Relaxed structures: Ni7Ag

In Ni7Ag, every Ag atom was replaced by Cu, Zn, Au or Hg. Each began in the structure of Ni7Ag, and the atoms and the lattice relaxed within its symmetry.

Ni7Ag (Fm-3m), spin-polarized, relaxed in optB88-vdW (VASP):
{"group": "Fm-3m", "cell": {"a": 7.204}, "sites": [["Ag", "4b", 0, 0, 0.5], ["Ni", "4a", 0, 0, 0], ["Ni", "24d", 0, 0.25, 0.25]]}

Ni7Ag (Fm-3m), spin-polarized, relaxed in OFR2 (VASP):
{"group": "Fm-3m", "cell": {"a": 7.101}, "sites": [["Ag", "4b", 0, 0, 0.5], ["Ni", "4a", 0, 0, 0], ["Ni", "24d", 0, 0.25, 0.25]]}

Ni7Cu (Fm-3m), spin-polarized, relaxed in optB88-vdW (VASP):
{"group": "Fm-3m", "cell": {"a": 7.046}, "sites": [["Cu", "4b", 0, 0, 0.5], ["Ni", "4a", 0, 0, 0], ["Ni", "24d", 0, 0.25, 0.25]]}

Ni7Cu (Fm-3m), spin-polarized, relaxed in OFR2 (VASP):
{"group": "Fm-3m", "cell": {"a": 6.946}, "sites": [["Cu", "4b", 0, 0, 0.5], ["Ni", "4a", 0, 0, 0], ["Ni", "24d", 0, 0.25, 0.25]]}

Ni7Zn (Fm-3m), spin-polarized, relaxed in optB88-vdW (VASP):
{"group": "Fm-3m", "cell": {"a": 7.075}, "sites": [["Ni", "4a", 0, 0, 0], ["Ni", "24d", 0, 0.25, 0.25], ["Zn", "4b", 0, 0, 0.5]]}

Ni7Zn (Fm-3m), spin-polarized, relaxed in OFR2 (VASP):
{"group": "Fm-3m", "cell": {"a": 6.976}, "sites": [["Ni", "4a", 0, 0, 0], ["Ni", "24d", 0, 0.25, 0.25], ["Zn", "4b", 0, 0, 0.5]]}

Ni7Zn (Fm-3m), spin-polarized, relaxed in HSE06 (our DFT code):
{"group": "Fm-3m", "cell": {"a": 7.129}, "sites": [["Ni", "4a", 0, 0, 0], ["Ni", "24d", 0, 0.25, 0.25], ["Zn", "4b", 0, 0, 0.5]]}

Ni7Au (Fm-3m), spin-polarized, relaxed in optB88-vdW (VASP):
{"group": "Fm-3m", "cell": {"a": 7.228}, "sites": [["Au", "4b", 0, 0, 0.5], ["Ni", "4a", 0, 0, 0], ["Ni", "24d", 0, 0.25, 0.25]]}

Ni7Au (Fm-3m), spin-polarized, relaxed in OFR2 (VASP):
{"group": "Fm-3m", "cell": {"a": 7.124}, "sites": [["Au", "4b", 0, 0, 0.5], ["Ni", "4a", 0, 0, 0], ["Ni", "24d", 0, 0.25, 0.25]]}

Ni7Hg (Fm-3m), spin-polarized, relaxed in r2SCAN (our DFT code):
{"group": "Fm-3m", "cell": {"a": 7.211}, "sites": [["Hg", "4b", 0, 0, 0.5], ["Ni", "4a", 0, 0, 0], ["Ni", "24d", 0, 0.25, 0.25]]}

Ni7Hg (Fm-3m), spin-polarized, relaxed in optB88-vdW (VASP):
{"group": "Fm-3m", "cell": {"a": 7.289}, "sites": [["Hg", "4b", 0, 0, 0.5], ["Ni", "4a", 0, 0, 0], ["Ni", "24d", 0, 0.25, 0.25]]}

Ni7Hg (Fm-3m), spin-polarized, relaxed in OFR2 (VASP):
{"group": "Fm-3m", "cell": {"a": 7.183}, "sites": [["Hg", "4b", 0, 0, 0.5], ["Ni", "4a", 0, 0, 0], ["Ni", "24d", 0, 0.25, 0.25]]}

Ni7Hg (Fm-3m), spin-polarized, relaxed in HSE06 (our DFT code):
{"group": "Fm-3m", "cell": {"a": 7.329}, "sites": [["Hg", "4b", 0, 0, 0.5], ["Ni", "4a", 0, 0, 0], ["Ni", "24d", 0, 0.25, 0.25]]}

Ni7Cu (Fm-3m), held on the lattice of Ni7Ag, spin-polarized, relaxed in r2SCAN (our DFT code):
{"group": "Fm-3m", "cell": {"a": 7.139}, "sites": [["Cu", "4b", 0, 0, 0.5], ["Ni", "4a", 0, 0, 0], ["Ni", "24d", 0, 0.25, 0.25]]}

Ni7Cu (Fm-3m), held on the lattice of Ni7Ag, spin-polarized, relaxed in PBEsol (our DFT code):
{"group": "Fm-3m", "cell": {"a": 7.099}, "sites": [["Cu", "4b", 0, 0, 0.5], ["Ni", "4a", 0, 0, 0], ["Ni", "24d", 0, 0.25, 0.25]]}

Ni7Cu (Fm-3m), held on the lattice of Ni7Ag, spin-polarized, relaxed in optB88-vdW (VASP):
{"group": "Fm-3m", "cell": {"a": 7.203}, "sites": [["Cu", "4b", 0, 0, 0.5], ["Ni", "4a", 0, 0, 0], ["Ni", "24d", 0, 0.25, 0.25]]}

Ni7Cu (Fm-3m), held on the lattice of Ni7Ag, spin-polarized, relaxed in OFR2 (VASP):
{"group": "Fm-3m", "cell": {"a": 7.101}, "sites": [["Cu", "4b", 0, 0, 0.5], ["Ni", "4a", 0, 0, 0], ["Ni", "24d", 0, 0.25, 0.25]]}

Ni7Cu (Fm-3m), held on the lattice of Ni7Ag, spin-polarized, relaxed in HSE06 (our DFT code):
{"group": "Fm-3m", "cell": {"a": 7.315}, "sites": [["Cu", "4b", 0, 0, 0.5], ["Ni", "4a", 0, 0, 0], ["Ni", "24d", 0, 0.25, 0.25]]}
